Relaxed structures: In2Ga2As3Sb

In In2Ga2As3Sb, every Sb atom was replaced by P or Bi. Each began in the structure of In2Ga2As3Sb, and the atoms and the lattice relaxed within its symmetry.

In2Ga2As3Sb (P3m1), relaxed in PBEsol (VASP):
{"group": "P3m1", "cell": {"a": 4.215, "c": 14.01}, "sites": [["As", "1b", "1/3", "2/3", 0.7983], ["As", "1c", "2/3", "1/3", 0.0543], ["As", "1c", "2/3", "1/3", 0.5688], ["Ga", "1b", "1/3", "2/3", 0.5171], ["Ga", "1c", "2/3", "1/3", 0.7459], ["In", "1b", "1/3", "2/3", 0.9871], ["In", "1c", "2/3", "1/3", 0.2407], ["Sb", "1b", "1/3", "2/3", 0.3279]]}

In2Ga2As3Sb (P3m1), relaxed in PBE (GPAW):
{"group": "P3m1", "cell": {"a": 4.286, "c": 14.208}, "sites": [["As", "1b", "1/3", "2/3", 0.7993], ["As", "1c", "2/3", "1/3", 0.0544], ["As", "1c", "2/3", "1/3", 0.5684], ["Ga", "1b", "1/3", "2/3", 0.5163], ["Ga", "1c", "2/3", "1/3", 0.7462], ["In", "1b", "1/3", "2/3", 0.9878], ["In", "1c", "2/3", "1/3", 0.2409], ["Sb", "1b", "1/3", "2/3", 0.3267]]}

In2Ga2As3Sb (P3m1), relaxed in r2SCAN (VASP):
{"group": "P3m1", "cell": {"a": 4.229, "c": 14.062}, "sites": [["As", "1b", "1/3", "2/3", 0.7988], ["As", "1c", "2/3", "1/3", 0.0546], ["As", "1c", "2/3", "1/3", 0.5689], ["Ga", "1b", "1/3", "2/3", 0.5162], ["Ga", "1c", "2/3", "1/3", 0.7454], ["In", "1b", "1/3", "2/3", 0.9875], ["In", "1c", "2/3", "1/3", 0.241], ["Sb", "1b", "1/3", "2/3", 0.3275]]}

In2Ga2As3Sb (P3m1), relaxed in vdW-DF-cx (SIESTA):
{"group": "P3m1", "cell": {"a": 4.265, "c": 14.176}, "sites": [["As", "1b", "1/3", "2/3", 0.799], ["As", "1c", "2/3", "1/3", 0.0544], ["As", "1c", "2/3", "1/3", 0.5687], ["Ga", "1b", "1/3", "2/3", 0.5164], ["Ga", "1c", "2/3", "1/3", 0.7461], ["In", "1b", "1/3", "2/3", 0.9874], ["In", "1c", "2/3", "1/3", 0.2408], ["Sb", "1b", "1/3", "2/3", 0.3272]]}

In2Ga2As3P (P3m1), relaxed in PBEsol (VASP):
{"group": "P3m1", "cell": {"a": 4.104, "c": 13.565}, "sites": [["As", "1b", "1/3", "2/3", 0.798], ["As", "1c", "2/3", "1/3", 0.0667], ["As", "1c", "2/3", "1/3", 0.5581], ["Ga", "1b", "1/3", "2/3", 0.4996], ["Ga", "1c", "2/3", "1/3", 0.74], ["In", "1b", "1/3", "2/3", 0.9923], ["In", "1c", "2/3", "1/3", 0.2601], ["P", "1b", "1/3", "2/3", 0.3252]]}

In2Ga2As3P (P3m1), relaxed in PBE (GPAW):
{"group": "P3m1", "cell": {"a": 4.17, "c": 13.765}, "sites": [["As", "1b", "1/3", "2/3", 0.799], ["As", "1c", "2/3", "1/3", 0.0664], ["As", "1c", "2/3", "1/3", 0.558], ["Ga", "1b", "1/3", "2/3", 0.4993], ["Ga", "1c", "2/3", "1/3", 0.7405], ["In", "1b", "1/3", "2/3", 0.9931], ["In", "1c", "2/3", "1/3", 0.2599], ["P", "1b", "1/3", "2/3", 0.3238]]}

In2Ga2As3P (P3m1), relaxed in r2SCAN (VASP):
{"group": "P3m1", "cell": {"a": 4.115, "c": 13.601}, "sites": [["As", "1b", "1/3", "2/3", 0.798], ["As", "1c", "2/3", "1/3", 0.0665], ["As", "1c", "2/3", "1/3", 0.5582], ["Ga", "1b", "1/3", "2/3", 0.4997], ["Ga", "1c", "2/3", "1/3", 0.7399], ["In", "1b", "1/3", "2/3", 0.9924], ["In", "1c", "2/3", "1/3", 0.26], ["P", "1b", "1/3", "2/3", 0.3254]]}

In2Ga2As3P (P3m1), relaxed in vdW-DF-cx (SIESTA):
{"group": "P3m1", "cell": {"a": 4.152, "c": 13.726}, "sites": [["As", "1b", "1/3", "2/3", 0.7986], ["As", "1c", "2/3", "1/3", 0.0665], ["As", "1c", "2/3", "1/3", 0.5582], ["Ga", "1b", "1/3", "2/3", 0.4997], ["Ga", "1c", "2/3", "1/3", 0.7403], ["In", "1b", "1/3", "2/3", 0.9925], ["In", "1c", "2/3", "1/3", 0.2595], ["P", "1b", "1/3", "2/3", 0.3247]]}

In2Ga2As3Bi (P3m1), relaxed in PBE (GPAW):
{"group": "P3m1", "cell": {"a": 4.307, "c": 14.413}, "sites": [["As", "1b", "1/3", "2/3", 0.7985], ["As", "1c", "2/3", "1/3", 0.0497], ["As", "1c", "2/3", "1/3", 0.572], ["Bi", "1b", "1/3", "2/3", 0.3296], ["Ga", "1b", "1/3", "2/3", 0.5248], ["Ga", "1c", "2/3", "1/3", 0.7478], ["In", "1b", "1/3", "2/3", 0.9844], ["In", "1c", "2/3", "1/3", 0.2332]]}

In2Ga2As3Bi (P3m1), relaxed in r2SCAN (VASP):
{"group": "P3m1", "cell": {"a": 4.255, "c": 14.218}, "sites": [["As", "1b", "1/3", "2/3", 0.7978], ["As", "1c", "2/3", "1/3", 0.0501], ["As", "1c", "2/3", "1/3", 0.5716], ["Bi", "1b", "1/3", "2/3", 0.3302], ["Ga", "1b", "1/3", "2/3", 0.5248], ["Ga", "1c", "2/3", "1/3", 0.7471], ["In", "1b", "1/3", "2/3", 0.9843], ["In", "1c", "2/3", "1/3", 0.2341]]}

In2Ga2As3Bi (P3m1), relaxed in vdW-DF-cx (SIESTA):
{"group": "P3m1", "cell": {"a": 4.286, "c": 14.362}, "sites": [["As", "1b", "1/3", "2/3", 0.7982], ["As", "1c", "2/3", "1/3", 0.0498], ["As", "1c", "2/3", "1/3", 0.5717], ["Bi", "1b", "1/3", "2/3", 0.3301], ["Ga", "1b", "1/3", "2/3", 0.5247], ["Ga", "1c", "2/3", "1/3", 0.7477], ["In", "1b", "1/3", "2/3", 0.9841], ["In", "1c", "2/3", "1/3", 0.2337]]}
